Trigonal Cd3HgZn3S7 from first principles

The starting structure is that of CdS (F-43m), with 3/7 of the Cd replaced by Zn and 1/7 of the Cd replaced by Hg in one ordered arrangement.

Method
Structure relaxed by r2SCAN in our DFT code. Also run on that structure: the hybrid HSE06 (our DFT code).

Computing times, on virtual CPUs of a shared AMD EPYC server
Method | k-points | One run
r2SCAN (our DFT code) | 7×7×7 | 2.5 min on 2 CPUs
SCAN+rVV10 (VASP) | 7×7×7 | not given
HSE06 (our DFT code) | 4×4×4 | 72 s on 4 CPUs
DD-RSH-CAM+SOC (our DFT code) | 4×4×4 | 3.9 min on 16 CPUs
One run is the wall time to compute the 14-atom cell from scratch, at fixed geometry with those k-points, plus any analysis of its bands, orbitals and charges, which differs between methods. One run of DD-RSH-CAM+SOC (our DFT code) leaves out the run for its permittivity.

Spin-orbit coupling is left out of the properties listed below, though the crystal holds Hg. The formation energy's elemental references include the S8 molecule. For the thermal conductivity, force constants were fitted to randomly displaced supercells, with k-meshes of their own, for the phonons' Boltzmann equation with three-phonon, four-phonon and isotope scattering. The crystal is perfect, ordered and at its 0 K volume, and conduction and scattering by electrons are left out. With r2SCAN or PBEsol, half of about 90 measured crystals came within a fifth and nine in ten within a factor of 2, not counting the softest and most anharmonic, for which no value is given. Heat that tunnels between modes is added, by Wigner's formula. A random alloy can conduct several times less than an ordered one, and tens of times less if its masses differ widely. A learned potential lacks long-range dipole forces, and is typically 10 to 25% from DFT.

Properties
Method | Band gap (eV) | Formation energy (eV/atom) | Volume per atom (Å³) | Mean lattice thermal conductivity at 300 K (W/(m K))
r2SCAN | 1.08 | −0.778 | 22.88 | 2.29
HSE06 | 1.67 | n/a | n/a | n/a

In r2SCAN the gap is direct; the valence edge is mainly S p. Local-orbital LDA in the program CP2K disagrees on the band gap, giving 0.53 eV. Rev-vdW-DF2 in the program VASP disagrees on the band gap, giving 0.58 eV.

Stability
At 0 K, r2SCAN finds no imaginary vibration at the zone centre, though PBEsol in our DFT code finds a vibration that is very soft or unstable.

Structure
data_Cd3HgZn3S7
_symmetry_space_group_name_H-M 'R3m'
_symmetry_Int_Tables_number 160
_cell_length_a 3.994
_cell_length_b 3.994
_cell_length_c 69.553
_cell_angle_alpha 90
_cell_angle_beta 90
_cell_angle_gamma 120
loop_
_atom_site_label
_atom_site_fract_x
_atom_site_fract_y
_atom_site_fract_z
S1 0 0 0.9699
S2 0 0 0.2528
S3 0 0 0.5347
S4 0 0 0.8174
S5 0 0 0.1074
S6 0 0 0.3901
S7 0 0 0.6799
Zn1 0 0 0.0032
Zn2 0 0 0.1407
Zn3 0 0 0.7134
Cd1 0 0 0.2891
Cd2 0 0 0.8539
Cd3 0 0 0.4265
Hg1 0 0 0.571